Relaxed structures: In2SeS

Sheets with different numbers of (0001) layers were taken from layered In2SeS, stacked as in the bulk. Indices refer to the conventional cell of the ordered crystal (R3m). Each sheet stands free in vacuum, and its atoms and in-plane lattice relaxed.

In2SeS (R3m), relaxed in PBE+D3(BJ) (GPAW):
{"group": "R3m", "cell": {"a": 3.946, "c": 24.411}, "sites": [["In", "3a", 0, 0, 0.8851], ["In", "3a", 0, 0, 0.9991], ["S", "3a", 0, 0, 0.1715], ["Se", "3a", 0, 0, 0.3867]]}

A sheet of In2SeS (R3m), 1 layer, relaxed in PBE+D3(BJ) (GPAW):
4
Lattice="3.9359 0 0 -1.9679 3.4086 0 0 0 18.2588" pbc="T T F"
Se 0 2.272 6.486
In 0 0 7.827
In 0 0 10.615
S 0 2.272 11.77

A sheet of In2SeS (R3m), 2 layers, relaxed in PBE+D3(BJ) (GPAW):
8
Lattice="3.9394 0 0 -1.9697 3.4117 0 0 0 26.4096" pbc="T T F"
Se 0 2.274 6.472
In 0 0 7.811
In 0 0 10.598
S 0 2.274 11.745
Se 1.97 1.137 14.662
In 0 2.274 15.995
In 0 2.274 18.782
S 1.97 1.137 19.935

A sheet of In2SeS (R3m), 3 layers, relaxed in PBE+D3(BJ) (GPAW):
12
Lattice="3.9401 0 0 -1.9701 3.4122 0 0 0 34.5605" pbc="T T F"
Se 0 2.275 6.457
In 0 0 7.796
In 0 0 10.583
S 0 2.275 11.73
Se 1.97 1.137 14.646
In 0 2.275 15.979
In 0 2.275 18.765
S 1.97 1.137 19.911
Se 0 0 22.827
In 1.97 1.137 24.161
In 1.97 1.137 26.949
S 0 0 28.101
